Trigonal BaCaCuGe from first principles

This crystal was derived from BaCaCuGa (R3m) by replacing Ga by Ge.

We optimised the atoms and lattice with plane-wave r2SCAN in our DFT code, keeping the symmetry. For comparison we relaxed it with the hybrid HSE06 (our DFT code).

Computing times, on virtual CPUs of a shared Intel Xeon server
Method | k-points | One run
r2SCAN (our DFT code) | 10×10×10 | 4.7 min on 1 CPU
r2SCAN+rVV10 (our DFT code) | 10×10×10 | 2.5 min on 1 CPU
HSE06 (our DFT code) | 8×8×8 | 3.7 min on 8 CPUs
One run is the wall time to compute the 4-atom cell from scratch, at fixed geometry with those k-points, plus any analysis of its bands, orbitals and charges, which differs between methods.

The plasma energy is the unscreened one, from the bands' slopes on the Fermi surface, which was sampled on a fine grid of its own, and not on the k-mesh. It is not the plasmon's energy, which is shifted by transitions between bands. Among metals that have been measured, Drude fits to optical data mostly come within 10% of such values for simple and noble metals. They are up to about 40% lower for transition metals and their compounds, and lower still for strongly correlated ones. The mean over directions is a root mean square, and can be far from the value in any one direction: here the values in the basal plane and along c differ by a factor of up to 1.8. The resistivity is only the part that phonons cause in a perfect, ordered crystal, by the Boltzmann equation with harmonic phonons and no thermal expansion. In tests, half of 74 compounds measured 1.1 to 2 times r2SCAN's value, or 1.2 to 2.1 times PBEsol's, in part from their defects. A quarter measured more, carbides often several times as much, and a few about a third less than was computed. With a mean free path under about 3 nm a real metal's resistivity begins to saturate. That is left out, and may be why PBEsol puts titanium's and vanadium's about 25% high. Vanadium's is 60% high in r2SCAN, which makes its coupling too strong. The mean over directions is the inverse of the mean conductivity, and is near a polycrystal's value. HSE06 tends to make a metal's bands too wide and its moments too large, so a GGA is often nearer to measurement.

The crystal is trigonal (R3m). Its primitive cell in POSCAR format:
BaCaCuGe
1.0
2.1559 3.7342 0
-2.1559 3.7342 0
0 -2.4895 8.1735
Ca Cu Ge Ba
1 1 1 1
Direct
0.8313 0.8313 0.4939
0.2355 0.2355 0.7065
0.5711 0.5711 0.7133
0.9951 0.9951 0.9853

Formation energy (eV/atom): r2SCAN gives −0.404, HSE06 gives −0.382
Volume per atom (Å³): r2SCAN gives 32.90, HSE06 gives 33.64
Resistivity from phonons at 300 K (mean over directions), in μΩ cm: r2SCAN gives 68.4
Drude plasma energy (mean over directions), in eV: r2SCAN gives 2.68

It has no band gap in r2SCAN. It has none in HSE06 either. PBEsol in our DFT code disagrees on the resistivity from phonons at 300 K (mean over directions), giving 93.8 μΩ cm. SOGGA11 in the program VASP disagrees on the volume per atom, giving 36.84 Å³.

At 0 K, r2SCAN finds no imaginary vibration in a supercell of 256 atoms, though the machine-learned potential PET-OMat-S finds it unstable against strain.